Trigonal Mn2NiMoO6 from first principles

The starting structure is that of Mn2FeWO6 (R3), with Fe replaced by Ni, and W replaced by Mo.

VASP relaxed the atoms and the lattice in PBE+U, with PBE PAW potentials (O, Mn_pv, Ni_pv, Mo_pv), a 520 eV cutoff, Gaussian smearing of 0.05 eV, U = 3.9 eV on Mn d, U = 6.2 eV on Ni d, U = 4.38 eV on Mo d and 5×5×5 k-points along the computed cell's own vectors. r2SCAN was run once at that geometry, with no U, from the same starting spins. The spins are collinear and spin–orbit coupling is left out, so no moment has an orbital part. An atom's moment is the part within a sphere round it, so the atoms' moments needn't add up to the cell's. In a test, such moments on V to Ni lay typically 0.2 to 0.4 μB from measured ordered moments. In a test, a search of spin orders like the one below ended with antiparallel spins for three in four known antiferromagnets, and with parallel ones for seven in eight ferromagnets.

Computing times, on virtual CPUs of a shared server
Method | k-points | Work | Runs | Total CPU time
PBE+U (VASP) | 5×5×5 | 1 cell of 10 atoms, relaxed | 6 | 24 min
r2SCAN (VASP) | 5×5×5 | 1 cell of 10 atoms, fixed geometry | 1 | 8 min
A total includes any relaxation, mostly from another method's geometry, and further runs for band edges, spin states, other properties or references, whose cells and meshes can differ.

The PBE+U formation energy is against the pure elements, each relaxed by the same method but with no U on Mn, Ni or Mo. It includes the fitted corrections of Wang et al. (2021) that the Materials Project uses: −0.687 eV for each O, −1.668 eV for each Mn, −2.541 eV for each Ni and −3.202 eV for each Mo. In a test on known compounds, such values lay typically 0.05 eV per atom from measured enthalpies, and over 0.18 in one case of ten. It doesn't show whether the crystal is stable against other compounds.

The crystal is trigonal (R3). Its 10-atom cell in fractional coordinates:
a, b, c = 5.565, 5.565, 5.565 Å; α, β, γ = 56.82°, 56.82°, 56.82°
O 0.7911 0.3687 0.128
O 0.128 0.7911 0.3687
O 0.3687 0.128 0.7911
O 0.8906 0.2607 0.6525
O 0.6525 0.8906 0.2607
O 0.2607 0.6525 0.8906
Mn 0.2156 0.2156 0.2156
Mn 0.7229 0.7229 0.7229
Ni 0.5016 0.5016 0.5016
Mo 0.0044 0.0044 0.0044

Spin moments in μB, in the same order of atoms:
PBE+U: 0.03 0.03 0.03 −0.01 −0.01 −0.01 4.57 −4.58 1.78 0.18
r2SCAN: 0.05 0.05 0.05 0.01 0.01 0.01 4.43 −4.45 1.65 0.18

Property | Method and value
Net spin moment of the 10-atom cell | PBE+U gives 2.00 μB, r2SCAN gives 2.00 μB
Formation energy | PBE+U gives −1.862 eV/atom
Volume | PBE+U gives 11.29 Å³ per atom

In PBE+U the state given has antiparallel spins that don't cancel, and a gap at the computed k-points. Its spins started with sizes of 5 μB on Mn and 3 μB on Ni. The crystal was first relaxed from a start with parallel spins, and two other patterns of signs were then tried at that geometry. The lower lay 13 meV per atom of Mn or Ni below the first state, so it was relaxed in its turn and is the one given. The first had parallel spins, with a net moment of 12.00 μB for this cell. An order that wasn't tried may lie lower. The relaxation kept the symmetry of the atoms and their starting spins. Any distortions of under 0.02 Å were then averaged out.